Relaxed structures: MgLaPd2Ga

One point defect at a time was put into MgLaPd2Ga: Ga vacancy; Ga-on-La antisite. The perfect cell has 25 atoms. Its lattice was held, and the atoms relaxed.

MgLaPd2Ga (I-4m2), relaxed in PBEsol:
{"group": "I-4m2", "cell": {"a": 4.088, "c": 11.92}, "sites": [["Ga", "2d", 0, 0.5, 0.75], ["La", "2a", 0, 0, 0], ["Mg", "2c", 0, 0.5, 0.25], ["Pd", "4e", 0, 0, 0.387]]}

MgLaPd2Ga (I-4m2), relaxed in r2SCAN+SOC:
{"group": "I-4m2", "cell": {"a": 4.131, "c": 11.969}, "sites": [["Ga", "2d", 0, 0.5, 0.75], ["La", "2a", 0, 0, 0], ["Mg", "2c", 0, 0.5, 0.25], ["Pd", "4e", 0, 0, 0.3855]]}

A neutral Ga vacancy in MgLaPd2Ga (I-4m2), 25-atom cell, relaxed in r2SCAN:
{"group": "I-4", "cell": {"a": 9.237, "c": 11.974}, "sites": [["Ga", "8g", 0.1046, 0.3057, 0.9982], ["La", "2c", 0, 0.5, 0.25], ["La", "8g", 0.0981, 0.7985, 0.7615], ["Mg", "2a", 0, 0, 0], ["Mg", "8g", 0.0885, 0.2721, 0.5028], ["Pd", "4f", 0, 0.5, 0.6331], ["Pd", "8g", 0.1011, 0.7906, 0.1221], ["Pd", "8g", 0.1047, 0.7859, 0.3474]]}

A neutral Ga vacancy in MgLaPd2Ga (I-4m2), 25-atom cell, relaxed in PBEsol:
{"group": "I-4", "cell": {"a": 9.142, "c": 11.92}, "sites": [["Ga", "8g", 0.1013, 0.3091, 0.0028], ["La", "2c", 0, 0.5, 0.25], ["La", "8g", 0.0991, 0.7983, 0.7648], ["Mg", "2a", 0, 0, 0], ["Mg", "8g", 0.0871, 0.2644, 0.5046], ["Pd", "4f", 0, 0.5, 0.6341], ["Pd", "8g", 0.0999, 0.7881, 0.3435], ["Pd", "8g", 0.1089, 0.7905, 0.1206]]}

A neutral Ga-on-La antisite in MgLaPd2Ga (I-4m2), 25-atom cell, relaxed in r2SCAN:
{"group": "I-4", "cell": {"a": 9.237, "c": 11.974}, "sites": [["Ga", "2b", 0, 0, 0.5], ["Ga", "2d", 0, 0.5, 0.75], ["Ga", "8g", 0.1102, 0.7838, 0.2207], ["La", "8g", 0.0955, 0.3075, 0.9941], ["Mg", "2c", 0, 0.5, 0.25], ["Mg", "8g", 0.0962, 0.8082, 0.7509], ["Pd", "4e", 0, 0, 0.1113], ["Pd", "8g", 0.0587, 0.2675, 0.3902], ["Pd", "8g", 0.1128, 0.2707, 0.6193]]}

A neutral Ga-on-La antisite in MgLaPd2Ga (I-4m2), 25-atom cell, relaxed in PBEsol:
{"group": "I-4", "cell": {"a": 9.142, "c": 11.92}, "sites": [["Ga", "2a", 0, 0, 0], ["Ga", "2c", 0, 0.5, 0.25], ["Ga", "8g", 0.111, 0.783, 0.7193], ["La", "8g", 0.0933, 0.307, 0.4937], ["Mg", "2d", 0, 0.5, 0.75], ["Mg", "8g", 0.0959, 0.8081, 0.2502], ["Pd", "4e", 0, 0, 0.3898], ["Pd", "8g", 0.0551, 0.2664, 0.8914], ["Pd", "8g", 0.1151, 0.2679, 0.1173]]}

A neutral Ga-on-La antisite in MgLaPd2Ga (I-4m2), 25-atom cell, relaxed in r2SCAN+SOC:
{"group": "I-4", "cell": {"a": 9.237, "c": 11.969}, "sites": [["Ga", "2a", 0, 0, 0], ["Ga", "2c", 0, 0.5, 0.25], ["Ga", "8g", 0.1101, 0.7839, 0.7208], ["La", "8g", 0.0957, 0.3073, 0.4942], ["Mg", "2d", 0, 0.5, 0.75], ["Mg", "8g", 0.0964, 0.8078, 0.2512], ["Pd", "4e", 0, 0, 0.3888], ["Pd", "8g", 0.0589, 0.2674, 0.8901], ["Pd", "8g", 0.1124, 0.2703, 0.1191]]}
